Crystal record: Fe3Co4Ni (Amm2)

This crystal was modelled from Fe3Co5 (Amm2; itself made from Co by substitution) by replacing 20% of the Co by Ni in an ordered pattern.

VASP relaxed the cell in PBEsol, with PBE PAW potentials (Fe, Co, Ni), a 450 eV cutoff, Gaussian smearing of 0.1 eV. A copy was also relaxed with the machine-learned potential PET-OMat-S.

Computing times, on virtual CPUs of a shared server
Method | k-points | One run
PBEsol (VASP) | 9×8×8 | 2.2 min on 8 CPUs
PET-OMat-S | n/a | under 1 s on 1 CPU
One run is the wall time to compute the 8-atom cell from scratch, at fixed geometry with those k-points, plus any analysis of its bands, orbitals and charges, which differs between methods.

The density of states is a broadened average over interpolated bands, and can be 20% or more from the value at the Fermi level itself. The spins were started parallel, and another order may lie lower.

Property | PBEsol | PET-OMat-S
Formation energy (eV/atom) | 0.057 | 0.035
Spin moment per atom (μB) | 1.78 | n/a
Volume per atom (Å³) | 10.69 | 10.73
Bulk modulus (GPa) | n/a | 61
Density of states within 0.4 eV of E_F (states/eV per atom) | 1.20 | n/a

It has no band gap in PBEsol, and the states at the Fermi level are mainly Co d and Fe d. The force field EAM disagrees on the bulk modulus, giving 159 GPa.

At 0 K, PET-OMat-S finds no imaginary vibration in a supercell of 64 atoms. In PBEsol it is unstable against its elements.

data_Fe3Co4Ni
_symmetry_space_group_name_H-M 'Amm2'
_symmetry_Int_Tables_number 38
_cell_length_a 4.078
_cell_length_b 4.901
_cell_length_c 8.558
_cell_angle_alpha 90
_cell_angle_beta 90
_cell_angle_gamma 90
loop_
_atom_site_label
_atom_site_fract_x
_atom_site_fract_y
_atom_site_fract_z
Fe1 0.5 0.2537 0.0796
Fe2 0 0 0.1719
Ni1 0.5 0 0.832
Co1 0 0.2517 0.4183
Co2 0 0 0.6687
Co3 0.5 0 0.3316